Hexagonal Al3AsSb2 from first principles

The starting structure is that of AlSb (P6_3mc), with 1/3 of the Sb replaced by As in one ordered arrangement.

How was it computed?
Structure relaxed by HSE06 in our DFT code. Relaxed separately: r2SCAN (our DFT code) and the machine-learned potential PET-MAD-S 1.6.

Computing times, on virtual CPUs of a shared AMD EPYC server
Method | k-points | One run
HSE06 (our DFT code) | 7×7×1 | 77 s on 2 CPUs
HSE06 (VASP) | 7×7×1 | not given
r2SCAN (our DFT code) | 7×7×1 | 42 s on 1 CPU
rSCAN (VASP) | 7×7×1 | not given
MGGAC (VASP) | 7×7×1 | not given
HSEsol (VASP) | 4×4×1 | not given
PET-MAD-S 1.6 | n/a | under 1 s on 1 CPU
One run is the wall time to compute the 12-atom cell from scratch, at fixed geometry with those k-points, plus any analysis of its bands, orbitals and charges, which differs between methods. Semilocal runs correct the energies, forces and stresses of HSEsol (VASP) for a coarse k-mesh, and a single run's time leaves them out.

Spin-orbit coupling is left out of the properties listed below, though the crystal holds Sb.

Where are the atoms?
data_Al3AsSb2
_symmetry_space_group_name_H-M 'P63mc'
_symmetry_Int_Tables_number 186
_cell_length_a 4.237
_cell_length_b 4.237
_cell_length_c 20.952
_cell_angle_alpha 90
_cell_angle_beta 90
_cell_angle_gamma 120
loop_
_atom_site_label
_atom_site_fract_x
_atom_site_fract_y
_atom_site_fract_z
Al1 0.3333 0.6667 0.3397
Al2 0.6667 0.3333 0.4929
Al3 0.6667 0.3333 0.1664
As1 0.6667 0.3333 0.3746
Sb1 0.3333 0.6667 0.2121
Sb2 0.6667 0.3333 0.0391

What does the calculation predict?
Method | Band gap (eV) | Formation energy (eV/atom) | Volume per atom (Å³) | Bulk modulus (GPa)
HSE06 | 0.99 | −0.356 | 27.14 | n/a
r2SCAN | 0.76 | −0.343 | 27.21 | n/a
PET-MAD-S 1.6 | n/a | −0.334 | 27.30 | 56

In HSE06 the gap is direct; the valence edge is mainly Sb p; the conduction edge is mainly Al s and As s. MGGAC in the program VASP disagrees on the band gap, giving 1.56 eV. PBEsol in the program VASP disagrees on the band gap, giving 0.27 eV.

What is known of its stability?
At 0 K, PBEsol in the program VASP finds no imaginary vibration at the zone centre.